Relaxed structures: GaAlN2

One point defect at a time was put into GaAlN2: Al vacancy; Ga-on-Al antisite; N interstitial. The perfect cell has 32 atoms. Its lattice was held, and the atoms relaxed.

A neutral Al vacancy in GaAlN2 (R-3m), 32-atom cell, spin-polarized, relaxed in PBEsol (VASP):
{"group": "R3m", "cell": {"a": 5.848, "c": 28.681}, "sites": [["Al", "3a", 0, 0, 0.3754], ["Al", "9b", 0.0091, 0.5045, 0.3708], ["Al", "9b", 0.1675, 0.335, 0.9603], ["Ga", "3a", 0, 0, 0.123], ["Ga", "3a", 0, 0, 0.8743], ["Ga", "9b", 0.0006, 0.5003, 0.1236], ["Ga", "9b", 0.1701, 0.3401, 0.2126], ["N", "3a", 0, 0, 0.0004], ["N", "3a", 0, 0, 0.2528], ["N", "3a", 0, 0, 0.5008], ["N", "3a", 0, 0, 0.7467], ["N", "9b", 0.001, 0.5005, 0.7477], ["N", "9b", 0.0155, 0.5078, 0.0017], ["N", "9b", 0.1679, 0.3357, 0.8327], ["N", "9b", 0.1762, 0.3525, 0.5841]]}

A neutral Ga-on-Al antisite in GaAlN2 (R-3m), 32-atom cell, relaxed in PBEsol (VASP):
{"group": "R3m", "cell": {"a": 5.848, "c": 28.681}, "sites": [["Al", "3a", 0, 0, 0.3745], ["Al", "9b", 0.1667, 0.3334, 0.9595], ["Al", "9b", 0.1668, 0.3337, 0.7074], ["Ga", "3a", 0, 0, 0.1239], ["Ga", "3a", 0, 0, 0.6261], ["Ga", "3a", 0, 0, 0.8754], ["Ga", "9b", 0.0001, 0.5, 0.1238], ["Ga", "9b", 0.0003, 0.5002, 0.876], ["N", "3a", 0, 0, 0.0001], ["N", "3a", 0, 0, 0.2529], ["N", "3a", 0, 0, 0.5001], ["N", "3a", 0, 0, 0.747], ["N", "9b", 0.0003, 0.5002, 0.7473], ["N", "9b", 0.0051, 0.5025, 0.0007], ["N", "9b", 0.1669, 0.3337, 0.8331], ["N", "9b", 0.1692, 0.3385, 0.5855]]}

A neutral N interstitial in GaAlN2 (R-3m), 32-atom cell, spin-polarized, relaxed in PBEsol (VASP):
{"group": "R-3m", "cell": {"a": 5.848, "c": 28.681}, "sites": [["Al", "6c", 0, 0, 0.1263], ["Al", "18h", 0.0062, 0.5031, 0.1276], ["Ga", "6c", 0, 0, 0.3765], ["Ga", "18h", 0.0157, 0.5079, 0.38], ["N", "3b", 0, 0, 0.5], ["N", "6c", 0, 0, 0.0227], ["N", "6c", 0, 0, 0.2458], ["N", "9d", 0, 0.5, 0.5], ["N", "9e", 0, 0.5, 0], ["N", "18h", 0.009, 0.5045, 0.244]]}
